Relaxed structures: ScInO

Films of ScInO were cut with (11-20) or (10-11) faces. Each has the bulk's composition, and bare surfaces. Indices refer to the conventional cell of the ordered crystal (R-3m). The in-plane lattice was held at the bulk's, and all atoms relaxed.

ScInO (R-3m), relaxed in r2SCAN:
{"group": "R-3m", "cell": {"a": 3.456, "c": 30.69}, "sites": [["In", "6c", 0, 0, 0.3721], ["O", "6c", 0, 0, 0.195], ["Sc", "6c", 0, 0, 0.1223]]}

ScInO (R-3m), relaxed in PBEsol:
{"group": "R-3m", "cell": {"a": 3.433, "c": 30.446}, "sites": [["In", "6c", 0, 0, 0.3722], ["O", "6c", 0, 0, 0.195], ["Sc", "6c", 0, 0, 0.1224]]}

ScInO (R-3m), relaxed in r2SCAN+D3(BJ):
{"group": "R-3m", "cell": {"a": 3.442, "c": 30.492}, "sites": [["In", "6c", 0, 0, 0.372], ["O", "6c", 0, 0, 0.1951], ["Sc", "6c", 0, 0, 0.122]]}

The (11-20) surface of ScInO (R-3m), 10.3 Å film, relaxed in r2SCAN:
36
Lattice="10.4214 0.002 0 -1.1474 5.8754 0 0 0 21.583" pbc="T T F"
O 4.073 1.777 6.456
O 5.201 4.1 6.456
Sc 6.055 2.302 6.597
Sc 3.219 3.575 6.597
In 9.11 0.802 6.65
In 0.164 5.076 6.65
Sc 3.72 0.745 8.156
O 5.885 1.141 8.223
O 3.389 4.737 8.223
Sc 5.554 5.132 8.156
In 0.829 2.152 8.269
In 8.445 3.725 8.269
O 3.99 1.774 9.923
Sc 6.153 2.246 9.942
Sc 3.121 3.631 9.942
O 5.284 4.103 9.923
In 9.015 0.817 9.954
In 0.259 5.061 9.954
Sc 3.695 0.694 11.641
In 0.833 2.123 11.629
In 8.441 3.754 11.629
Sc 5.579 5.184 11.641
O 5.858 1.166 11.66
O 3.416 4.712 11.66
In 9.018 0.787 13.314
In 0.256 5.09 13.314
O 3.963 1.799 13.36
Sc 6.127 2.195 13.427
Sc 3.147 3.683 13.427
O 5.311 4.078 13.36
In 0.738 2.138 14.933
In 8.536 3.739 14.933
Sc 3.792 0.638 14.986
Sc 5.482 5.24 14.986
O 5.775 1.163 15.127
O 3.499 4.715 15.127

The (11-20) surface of ScInO (R-3m), 10.3 Å film, relaxed in PBEsol:
36
Lattice="10.3406 -0.0003 0 -1.1398 5.8364 0 0 0 21.583" pbc="T T F"
O 4.043 1.75 6.444
O 5.158 4.086 6.444
Sc 6 2.289 6.612
Sc 3.201 3.547 6.612
In 9.033 0.804 6.718
In 0.168 5.032 6.718
Sc 3.702 0.757 8.161
O 5.842 1.124 8.227
O 3.359 4.712 8.227
Sc 5.499 5.079 8.161
In 0.833 2.154 8.296
In 8.368 3.682 8.296
O 3.956 1.756 9.936
Sc 6.095 2.23 9.933
Sc 3.106 3.606 9.933
O 5.244 4.08 9.936
In 8.943 0.78 9.965
In 0.258 5.057 9.965
O 5.814 1.162 11.647
In 0.828 2.138 11.618
In 8.373 3.698 11.618
O 3.386 4.674 11.647
Sc 3.676 0.688 11.65
Sc 5.525 5.148 11.65
In 8.938 0.763 13.287
In 0.263 5.073 13.287
O 3.929 1.794 13.356
Sc 6.069 2.161 13.422
Sc 3.132 3.676 13.422
O 5.272 4.042 13.356
In 0.738 2.114 14.865
In 8.463 3.722 14.865
Sc 3.771 0.629 14.971
Sc 5.43 5.207 14.971
O 5.727 1.168 15.139
O 3.473 4.668 15.139

The (11-20) surface of ScInO (R-3m), 10.3 Å film, relaxed in r2SCAN+D3(BJ):
36
Lattice="10.3574 -0.0019 0 -1.1426 5.8507 0 0 0 21.583" pbc="T T F"
O 4.042 1.764 6.455
O 5.173 4.085 6.455
In 9.055 0.796 6.645
Sc 6.026 2.288 6.596
Sc 3.189 3.561 6.596
In 0.16 5.053 6.645
Sc 3.69 0.739 8.16
O 5.85 1.137 8.225
O 3.365 4.711 8.225
Sc 5.525 5.11 8.16
In 0.82 2.144 8.28
In 8.394 3.705 8.28
O 3.963 1.763 9.923
Sc 6.121 2.233 9.945
Sc 3.094 3.615 9.945
O 5.252 4.086 9.923
In 8.96 0.808 9.953
In 0.255 5.041 9.953
Sc 3.666 0.69 11.638
In 0.826 2.116 11.63
In 8.389 3.733 11.63
Sc 5.549 5.159 11.638
O 5.823 1.16 11.66
O 3.392 4.688 11.66
In 8.966 0.78 13.303
In 0.249 5.069 13.303
O 3.936 1.786 13.358
Sc 6.096 2.185 13.423
Sc 3.119 3.664 13.423
O 5.279 4.063 13.358
In 0.731 2.128 14.938
In 8.483 3.721 14.938
Sc 3.761 0.635 14.987
Sc 5.454 5.213 14.987
O 5.744 1.16 15.128
O 3.471 4.689 15.128

The (10-11) surface of ScInO (R-3m), 11.8 Å film, relaxed in r2SCAN:
24
Lattice="10.4214 0.0018 0 -0.5737 3.4083 0 0 0 24.0806" pbc="T T F"
In 1.308 0.22 6.865
O 5.57 2.69 6.984
Sc 3.564 2.352 7.383
Sc 6.466 1.088 7.842
O 4.392 0.739 8.27
In 8.875 3.246 8.512
In 1.312 1.973 9.664
O 6.341 1.067 9.921
Sc 4.189 0.705 10.319
Sc 6.674 2.876 10.824
O 4.527 2.514 11.198
In 9.537 1.605 11.474
In 2.033 0.342 12.606
O 6.469 2.841 12.883
Sc 4.322 2.48 13.256
Sc 7.382 1.243 13.761
O 5.229 0.88 14.16
In 9.685 3.383 14.417
In 2.122 2.11 15.568
O 7.179 1.208 15.81
Sc 5.104 0.859 16.239
Sc 7.433 3.004 16.698
O 5.427 2.666 17.096
In -0.159 1.726 17.216

The (10-11) surface of ScInO (R-3m), 11.8 Å film, relaxed in PBEsol:
24
Lattice="10.3406 -0.0002 0 -0.5699 3.3857 0 0 0 24.0806" pbc="T T F"
In 1.297 0.218 6.912
O 5.546 2.674 6.999
Sc 3.546 2.338 7.399
Sc 6.43 1.082 7.865
O 4.37 0.736 8.277
In 8.815 3.224 8.579
In 1.313 1.962 9.672
O 6.298 1.06 9.931
Sc 4.162 0.701 10.316
Sc 6.623 2.856 10.837
O 4.492 2.497 11.201
In 9.468 1.594 11.503
In 2.012 0.339 12.578
O 6.418 2.821 12.879
Sc 4.287 2.462 13.244
Sc 7.318 1.232 13.765
O 5.183 0.872 14.15
In 9.597 3.356 14.408
In 2.096 2.094 15.502
O 7.11 1.197 15.803
Sc 5.05 0.85 16.216
Sc 7.364 2.98 16.682
O 5.364 2.644 17.082
In -0.157 1.714 17.168

The (10-11) surface of ScInO (R-3m), 11.8 Å film, relaxed in r2SCAN+D3(BJ):
24
Lattice="10.3574 -0.0017 0 -0.5713 3.394 0 0 0 24.0806" pbc="T T F"
In 1.296 0.218 6.867
O 5.556 2.68 6.981
Sc 3.549 2.343 7.376
Sc 6.449 1.086 7.85
O 4.373 0.736 8.27
In 8.833 3.232 8.548
In 1.306 1.965 9.659
O 6.31 1.062 9.924
Sc 4.161 0.7 10.313
Sc 6.641 2.863 10.832
O 4.497 2.502 11.198
In 9.486 1.597 11.49
In 2.012 0.339 12.591
O 6.43 2.827 12.882
Sc 4.286 2.467 13.248
Sc 7.337 1.235 13.767
O 5.189 0.873 14.157
In 9.621 3.365 14.421
In 2.095 2.098 15.533
O 7.125 1.199 15.81
Sc 5.05 0.85 16.231
Sc 7.378 2.987 16.705
O 5.371 2.649 17.099
In -0.155 1.719 17.214
